Relaxed structures: Ru2Pt

In Ru2Pt, one Ru atom in 16 (next to 6 Pt and 6 Ru) was replaced by Cu, Pd or Au. All runs used one cell of 24 atoms, in which the atoms and the lattice relaxed.

Cu substituting for Ru (next to 6 Pt and 6 Ru) in Ru2Pt (R32), 1 in 16, relaxed in r2SCAN (VASP):
{"group": "R32", "cell": {"a": 9.446, "c": 13.119}, "sites": [["Cu", "3a", 0, 0, 0], ["Pt", "6c", 0, 0, 0.3345], ["Pt", "18f", 0.0022, 0.5015, 0.6671], ["Ru", "9d", 0, 0.5003, 0], ["Ru", "9e", 0, 0.1687, 0.5], ["Ru", "9e", 0, 0.667, 0.5], ["Ru", "18f", 0.0002, 0.1647, 0.1699]]}

Cu substituting for Ru (next to 6 Pt and 6 Ru) in Ru2Pt (R32), 1 in 16, relaxed in PBEsol (GPAW):
{"group": "R32", "cell": {"a": 9.386, "c": 13.045}, "sites": [["Cu", "3a", 0, 0, 0], ["Pt", "6c", 0, 0, 0.3343], ["Pt", "18f", 0.0018, 0.5013, 0.667], ["Ru", "9d", 0, 0.5001, 0], ["Ru", "9e", 0, 0.1685, 0.5], ["Ru", "9e", 0, 0.6671, 0.5], ["Ru", "18f", 0.0002, 0.165, 0.1697]]}

Pd substituting for Ru (next to 6 Pt and 6 Ru) in Ru2Pt (R32), 1 in 16, relaxed in r2SCAN (VASP):
{"group": "R32", "cell": {"a": 9.481, "c": 13.125}, "sites": [["Pd", "3a", 0, 0, 0], ["Pt", "6c", 0, 0, 0.3337], ["Pt", "18f", 0.0017, 0.5013, 0.3334], ["Ru", "9d", 0, 0.4998, 0], ["Ru", "9e", 0, 0.1681, 0.5], ["Ru", "9e", 0, 0.6677, 0.5], ["Ru", "18f", 0.0013, 0.1674, 0.1695]]}

Pd substituting for Ru (next to 6 Pt and 6 Ru) in Ru2Pt (R32), 1 in 16, relaxed in PBEsol (GPAW):
{"group": "R32", "cell": {"a": 9.421, "c": 13.057}, "sites": [["Pd", "3a", 0, 0, 0], ["Pt", "6c", 0, 0, 0.3335], ["Pt", "18f", 0.0016, 0.5012, 0.3333], ["Ru", "9d", 0, 0.4997, 0], ["Ru", "9e", 0, 0.1677, 0.5], ["Ru", "9e", 0, 0.6674, 0.5], ["Ru", "18f", 0.001, 0.1675, 0.1693]]}

Au substituting for Ru (next to 6 Pt and 6 Ru) in Ru2Pt (R32), 1 in 16, relaxed in r2SCAN (VASP):
{"group": "R32", "cell": {"a": 9.5, "c": 13.175}, "sites": [["Au", "3a", 0, 0, 0], ["Pt", "6c", 0, 0, 0.3336], ["Pt", "18f", 0.0033, 0.5023, 0.3327], ["Ru", "9d", 0, 0.5001, 0], ["Ru", "9e", 0, 0.1677, 0.5], ["Ru", "9e", 0, 0.6669, 0.5], ["Ru", "18f", 0.0007, 0.169, 0.1712]]}

Au substituting for Ru (next to 6 Pt and 6 Ru) in Ru2Pt (R32), 1 in 16, relaxed in PBEsol (GPAW):
{"group": "R32", "cell": {"a": 9.443, "c": 13.105}, "sites": [["Au", "3a", 0, 0, 0], ["Pt", "6c", 0, 0, 0.3334], ["Pt", "18f", 0.0036, 0.5025, 0.3327], ["Ru", "9d", 0, 0.5, 0], ["Ru", "9e", 0, 0.1675, 0.5], ["Ru", "9e", 0, 0.6669, 0.5], ["Ru", "18f", 0.0007, 0.1692, 0.171]]}
